Relaxed structures: PtGeO3

Films of PtGeO3 with (010) faces were cut to different thicknesses. Each has the bulk's composition, and bare surfaces. Indices refer to the conventional cell of the ordered crystal (Cc). The in-plane lattice was held at the bulk's, and all atoms relaxed.

The (010) surface of PtGeO3 (Cc), 5.9 Å film, relaxed in PBEsol (GPAW):
10
Lattice="5.0508 0.0029 0 -1.8538 3.9609 0 0 0 17.6005" pbc="T T F"
O 1.184 2.995 6.526
Pt 0.74 1.158 6.969
O -1.438 3.201 7.854
Ge 1.821 3.763 8.04
O 2.107 1.041 8.305
O -0.418 1.04 9.296
Ge -0.704 3.761 9.56
O 1.088 3.202 9.746
Pt 3.265 1.159 10.631
O -1.341 2.994 11.074

The (010) surface of PtGeO3 (Cc), 11.7 Å film, relaxed in PBEsol (GPAW):
20
Lattice="5.0508 0.0029 0 -1.8538 3.9609 0 0 0 23.4746" pbc="T T F"
O 1.204 3.023 6.544
Pt 0.787 1.165 6.933
O -1.424 3.202 7.861
Ge 1.841 3.814 8.05
O 2.108 1.068 8.315
O -0.43 1.015 9.354
Ge -0.715 3.806 9.531
O 1.051 3.184 9.761
Pt 3.289 1.046 10.754
O 3.642 2.994 11.114
O 2.044 1.012 12.36
Pt -0.164 3.025 12.72
O -0.548 1.203 13.713
Ge 2.737 1.827 13.943
O 1.169 2.997 14.12
O -1.344 3.047 15.16
Ge 0.242 1.832 15.425
O 2.029 1.223 15.614
Pt 2.386 3.147 16.541
O -0.395 1.041 16.931

The (010) surface of PtGeO3 (Cc), 17.6 Å film, relaxed in PBEsol (GPAW):
30
Lattice="5.0508 0.0029 0 -1.8538 3.9609 0 0 0 29.3488" pbc="T T F"
O 1.211 3.033 6.543
Pt 0.795 1.176 6.934
O -1.416 3.212 7.858
Ge 1.848 3.824 8.05
O 2.116 1.077 8.315
O -0.423 1.023 9.355
Ge -0.706 3.814 9.529
O 1.06 3.192 9.759
Pt 3.297 1.053 10.758
O -1.398 2.997 11.112
O 2.051 1.015 12.368
Pt -0.151 3.026 12.708
O -0.547 1.186 13.733
Ge 2.741 1.856 13.95
O 1.166 3.006 14.133
O -1.359 3.005 15.216
Ge 0.216 1.855 15.399
O 1.978 1.188 15.616
Pt 2.374 3.027 16.641
O -0.474 1.014 16.981
O 1.127 2.998 18.237
Pt 0.772 1.052 18.591
O -1.466 3.19 19.59
Ge 1.819 3.815 19.82
O 2.103 1.024 19.993
O -0.41 1.076 21.034
Ge -0.677 3.822 21.299
O 1.109 3.214 21.491
Pt 3.32 1.177 22.415
O -1.314 3.032 22.805
